Relaxed structures: CsO2

In CsO2, one Cs atom in 8 was replaced by K, Rb or Ba. All runs used one cell of 24 atoms, in which the atoms and the lattice relaxed.

K substituting for Cs in CsO2 (I4/mmm), 1 in 8, relaxed in r2SCAN (VASP):
{"group": "I4/mmm", "cell": {"a": 8.631, "c": 14.341}, "sites": [["Cs", "2b", 0, 0, 0.5], ["Cs", "4c", 0, 0.5, 0], ["Cs", "8f", 0.25, 0.25, 0.25], ["K", "2a", 0, 0, 0], ["O", "4e", 0, 0, 0.1926], ["O", "4e", 0, 0, 0.2863], ["O", "8g", 0, 0.5, 0.2032], ["O", "16m", 0.2365, 0.2365, 0.0468]]}

K substituting for Cs in CsO2 (I4/mmm), 1 in 8, relaxed in PBEsol (VASP):
{"group": "I4/mmm", "cell": {"a": 8.548, "c": 14.145}, "sites": [["Cs", "2b", 0, 0, 0.5], ["Cs", "4c", 0, 0.5, 0], ["Cs", "8f", 0.25, 0.25, 0.25], ["K", "2a", 0, 0, 0], ["O", "4e", 0, 0, 0.1921], ["O", "4e", 0, 0, 0.2868], ["O", "8g", 0, 0.5, 0.2027], ["O", "16m", 0.2383, 0.2383, 0.0473]]}

Rb substituting for Cs in CsO2 (I4/mmm), 1 in 8, relaxed in r2SCAN (VASP):
{"group": "I4/mmm", "cell": {"a": 8.679, "c": 14.414}, "sites": [["Cs", "2b", 0, 0, 0.5], ["Cs", "4c", 0, 0.5, 0], ["Cs", "8f", 0.25, 0.25, 0.25], ["O", "4e", 0, 0, 0.1976], ["O", "4e", 0, 0, 0.2908], ["O", "8g", 0, 0.5, 0.2035], ["O", "16m", 0.2431, 0.2431, 0.0466], ["Rb", "2a", 0, 0, 0]]}

Rb substituting for Cs in CsO2 (I4/mmm), 1 in 8, relaxed in PBEsol (VASP):
{"group": "I4/mmm", "cell": {"a": 8.587, "c": 14.212}, "sites": [["Cs", "2b", 0, 0, 0.5], ["Cs", "4c", 0, 0.5, 0], ["Cs", "8f", 0.25, 0.25, 0.25], ["O", "4e", 0, 0, 0.1975], ["O", "4e", 0, 0, 0.2918], ["O", "8g", 0, 0.5, 0.2029], ["O", "16m", 0.2438, 0.2438, 0.0471], ["Rb", "2a", 0, 0, 0]]}

Ba substituting for Cs in CsO2 (I4/mmm), 1 in 8, relaxed in r2SCAN (VASP):
{"group": "I4/mmm", "cell": {"a": 8.594, "c": 14.32}, "sites": [["Ba", "2a", 0, 0, 0], ["Cs", "2b", 0, 0, 0.5], ["Cs", "4c", 0, 0.5, 0], ["Cs", "8f", 0.25, 0.25, 0.25], ["O", "4e", 0, 0, 0.1884], ["O", "4e", 0, 0, 0.2829], ["O", "8g", 0, 0.5, 0.2032], ["O", "16m", 0.2258, 0.2258, 0.0478]]}

Ba substituting for Cs in CsO2 (I4/mmm), 1 in 8, relaxed in PBEsol (VASP):
{"group": "I4/mmm", "cell": {"a": 8.503, "c": 14.103}, "sites": [["Ba", "2a", 0, 0, 0], ["Cs", "2b", 0, 0, 0.5], ["Cs", "4c", 0, 0.5, 0], ["Cs", "8f", 0.25, 0.25, 0.25], ["O", "4e", 0, 0, 0.1867], ["O", "4e", 0, 0, 0.2824], ["O", "8g", 0, 0.5, 0.2026], ["O", "16m", 0.2263, 0.2263, 0.0484]]}
